Relaxed structures: InGa6N7

One point defect at a time was put into InGa6N7: N vacancy (site 3 of 3); Ga vacancy (site 2 of 2); N interstitial. The perfect cell has 28 atoms. Its lattice was held, and the atoms relaxed.

InGa6N7 (R3), relaxed in r2SCAN (VASP):
{"group": "R3", "cell": {"a": 8.555, "c": 7.929}, "sites": [["Ga", "9b", 0.0445, 0.807, 0.3766], ["Ga", "9b", 0.1419, 0.43, 0.7189], ["In", "3a", 0, 0, 0.7144], ["N", "3a", 0, 0, 0.9835], ["N", "9b", 0.0541, 0.7974, 0.6217], ["N", "9b", 0.1399, 0.4285, 0.9668]]}

A neutral N vacancy (site 3 of 3) in InGa6N7 (R3), 28-atom cell, relaxed in r2SCAN (VASP):
27
Lattice="0 -4.9394 -5.2857 4.2777 -2.4697 5.2857 -4.2777 -2.4697 5.2857" pbc="T T T"
Ga 1.166 -6.324 -2.285
Ga -1.791 -5.255 -2.285
N 0.644 -3.047 -0.359
N 1.328 -6.447 -0.347
N -1.977 -5.348 -0.35
Ga -2.447 -7.087 0.405
Ga 3.071 -5.997 0.42
In -0.004 -4.945 0.375
Ga -0.641 -1.814 0.459
N 0.673 -7.994 2.296
N -2.965 -3.962 2.282
N 2.282 -2.827 2.282
N -2.413 -7.067 2.368
N 3.072 -5.95 2.379
N 0.013 -4.949 2.51
Ga -3.636 -5.65 2.984
Ga -1.198 -3.514 2.985
Ga -0.605 -6.703 3.061
Ga 1.832 -4.579 3.053
N -0.641 -6.71 5.023
N 1.836 -4.614 5.021
N -1.2 -3.491 4.975
Ga 1.195 -6.369 5.627
Ga -1.84 -5.259 5.615
Ga 0.637 -3.184 5.629
In -0.014 -4.942 8.334
N -0.017 -4.981 10.485

A neutral N vacancy (site 3 of 3) in InGa6N7 (R3), 28-atom cell, relaxed in PBEsol (Quantum ESPRESSO):
27
Lattice="0 -4.9293 -5.2745 4.2689 -2.4646 5.2745 -4.2689 -2.4646 5.2745" pbc="T T T"
N 1.314 -6.43 -0.362
N -1.957 -5.338 -0.362
N 0.632 -3.03 -0.344
Ga -2.441 -7.063 0.408
Ga 3.061 -5.978 0.408
In -0.002 -4.931 0.379
Ga -0.628 -1.764 0.449
N 0.646 -7.968 2.284
N -2.939 -3.956 2.279
N 2.297 -2.852 2.279
N -2.431 -7.063 2.371
N 3.065 -5.959 2.37
N 0.007 -4.927 2.507
Ga 2.45 -7.726 2.974
Ga -3.636 -5.635 2.985
Ga -1.194 -3.497 3.026
Ga 1.184 -1.421 2.976
Ga -0.621 -6.683 3.054
Ga 1.833 -4.589 3.052
N -0.635 -6.692 5.01
N 1.846 -4.6 5.022
N -1.203 -3.49 4.993
Ga 1.203 -6.356 5.613
Ga -1.836 -5.257 5.61
Ga 0.632 -3.175 5.617
In -0.003 -4.932 8.3
N -0.01 -4.945 10.438

A neutral Ga vacancy (site 2 of 2) in InGa6N7 (R3), 28-atom cell, spin-polarized, relaxed in r2SCAN (VASP):
27
Lattice="0 -4.9394 -5.2857 4.2777 -2.4697 5.2857 -4.2777 -2.4697 5.2857" pbc="T T T"
N -1.96 -5.339 -0.366
N 0.64 -3.039 -0.36
N 1.366 -6.465 -0.128
In 0.002 -4.937 0.348
Ga -2.426 -7.093 0.38
Ga 3.135 -5.986 0.439
Ga -0.608 -1.755 0.383
N 0.632 -7.981 2.286
N -2.342 -6.841 2.295
N -2.97 -3.954 2.296
N 2.345 -2.948 2.256
N -0.868 -1.828 2.289
N 3.075 -5.984 2.399
N 0.003 -4.942 2.496
Ga 2.427 -7.723 2.991
Ga -3.667 -5.625 3.004
Ga 1.82 -4.588 3.049
Ga -0.588 -6.689 3.071
Ga -1.211 -3.56 3.062
N -0.619 -6.708 5.022
N 1.85 -4.628 5.009
N -1.2 -3.528 5.016
Ga 1.216 -6.373 5.642
Ga 0.635 -3.23 5.621
Ga -1.852 -5.273 5.652
In -0.067 -4.914 8.312
N 0.026 -4.946 10.442

A neutral Ga vacancy (site 2 of 2) in InGa6N7 (R3), 28-atom cell, spin-polarized, relaxed in PBEsol (Quantum ESPRESSO):
27
Lattice="0 -4.9293 -5.2745 4.2689 -2.4646 5.2745 -4.2689 -2.4646 5.2745" pbc="T T T"
N -1.955 -5.323 -0.359
N 0.63 -3.033 -0.355
N 1.354 -6.444 -0.161
In 0.008 -4.936 0.343
Ga -2.426 -7.073 0.404
Ga 3.104 -5.974 0.429
Ga -0.61 -1.747 0.4
N 2.391 -2.994 2.228
N 0.624 -7.961 2.287
N -2.353 -6.853 2.305
N -2.968 -3.94 2.295
N -0.839 -1.81 2.295
N 3.068 -5.973 2.393
N -0.003 -4.922 2.489
Ga 2.429 -7.721 2.985
Ga -3.651 -5.627 2.995
Ga -0.609 -6.673 3.059
Ga 1.812 -4.605 3.053
Ga -1.205 -3.524 3.051
N -0.619 -6.691 5.013
N 1.84 -4.614 5.002
N -1.202 -3.512 5.007
Ga 1.213 -6.358 5.633
Ga -1.849 -5.256 5.611
Ga 0.633 -3.202 5.606
In -0.044 -4.898 8.305
N 0.021 -4.93 10.418

A neutral N interstitial in InGa6N7 (R3), 28-atom cell, spin-polarized, relaxed in r2SCAN (VASP):
29
Lattice="0 -4.9394 -5.2857 4.2777 -2.4697 5.2857 -4.2777 -2.4697 5.2857" pbc="T T T"
Ga -1.816 -5.31 -2.257
Ga 0.631 -3.215 -2.27
N 1.26 -6.508 -0.33
N -2.008 -5.335 -0.332
N 0.68 -3.138 -0.327
Ga -2.668 -6.983 0.437
In -0.061 -5.029 0.41
Ga -0.543 -1.811 0.375
Ga 2.988 -6.06 0.45
N -3.021 -4.012 2.249
N -0.612 -1.746 2.303
N 0.675 -8.004 2.355
N -2.464 -7.136 2.374
N 3.055 -6.019 2.413
N 2.251 -2.995 2.423
N -0.053 -4.979 2.553
Ga -1.25 -3.483 2.858
Ga 1.183 -1.494 3.008
Ga -0.662 -6.75 3.062
Ga 1.787 -4.703 3.136
N -1.599 -3.18 4.681
N -0.668 -6.844 5.021
N 1.958 -4.728 5.061
N 4.14 -2.491 5.132
N -0.842 -4.014 5.438
Ga 1.146 -6.403 5.616
Ga 0.865 -3.289 5.722
Ga -1.875 -5.544 5.803
In -0.039 -4.963 8.301

A neutral N interstitial in InGa6N7 (R3), 28-atom cell, spin-polarized, relaxed in PBEsol (Quantum ESPRESSO):
29
Lattice="0 -4.9293 -5.2745 4.2689 -2.4646 5.2745 -4.2689 -2.4646 5.2745" pbc="T T T"
Ga -1.81 -5.3 -2.25
Ga 0.628 -3.209 -2.265
N 1.25 -6.492 -0.327
N -1.998 -5.322 -0.328
N 0.682 -3.136 -0.326
Ga -2.664 -6.967 0.434
Ga 2.977 -6.049 0.449
In -0.059 -5.016 0.413
Ga -0.536 -1.809 0.371
N -3.021 -4 2.248
N -0.61 -1.74 2.295
N 0.672 -7.99 2.352
N -2.461 -7.121 2.368
N 3.048 -6.006 2.408
N 2.249 -2.988 2.422
N -0.055 -4.966 2.546
Ga -1.251 -3.472 2.849
Ga 1.181 -1.489 3.002
Ga -0.663 -6.736 3.052
Ga 1.782 -4.695 3.131
N -1.594 -3.173 4.674
N -0.664 -6.833 5.008
N 1.958 -4.721 5.052
N 4.129 -2.486 5.114
N -0.838 -4.007 5.421
Ga 1.142 -6.39 5.605
Ga 0.866 -3.284 5.712
Ga -1.866 -5.536 5.793
In -0.041 -4.951 8.282
